Relaxed structures: Ge3Sn5

In Ge3Sn5, a fraction x of the Sn atoms was replaced by Pb. Every composition used one cell of 8 atoms with 5 of these sites, and the atoms and the lattice relaxed.

Ge3Sn3Pb2 (C2), relaxed in PBEsol (GPAW):
{"group": "C2", "cell": {"a": 8.897, "b": 12.612, "c": 6.306, "beta": 134.86}, "sites": [["Ge", "2a", 0, 0.6343, 0], ["Ge", "4c", 0.2382, 0.746, 0.0082], ["Pb", "2a", 0, 0.1312, 0], ["Pb", "2b", 0, 0.8672, 0.5], ["Sn", "2b", 0, 0.3659, 0.5], ["Sn", "4c", 0.2275, 0.5047, 0.4648]]}

Ge3Sn2Pb3 (Fmm2), relaxed in PBEsol (GPAW):
{"group": "Fmm2", "cell": {"a": 8.938, "b": 9.009, "c": 12.745}, "sites": [["Ge", "4a", 0, 0, 0.3656], ["Ge", "8d", 0.234, 0, 0.2556], ["Pb", "4a", 0, 0, 0.8692], ["Pb", "8b", 0.25, 0.25, 0.1336], ["Sn", "8c", 0, 0.232, 0.4933]]}

Ge3SnPb4 (Cm), relaxed in PBEsol (GPAW):
{"group": "Cm", "cell": {"a": 9.074, "b": 8.943, "c": 7.881, "beta": 124.96}, "sites": [["Ge", "2a", 0.3582, 0, 0.7275], ["Ge", "4b", 0.2573, 0.2341, 0.5107], ["Pb", "2a", 0.2231, 0.5, 0.9876], ["Pb", "2a", 0.3693, 0.5, 0.7365], ["Pb", "4b", 0.3884, 0.2451, 0.2716], ["Sn", "2a", 0.258, 0, 0.9838]]}

Ge3Pb5 (Fmm2), unstable to distortion according to a learned potential, relaxed in PBEsol (GPAW):
{"group": "Fmm2", "cell": {"a": 8.821, "b": 9.162, "c": 13.263}, "sites": [["Ge", "4a", 0, 0, 0.3625], ["Ge", "8d", 0.2341, 0, 0.2548], ["Pb", "4a", 0, 0, 0.8672], ["Pb", "8b", 0.25, 0.25, 0.1393], ["Pb", "8c", 0, 0.2316, 0.491]]}
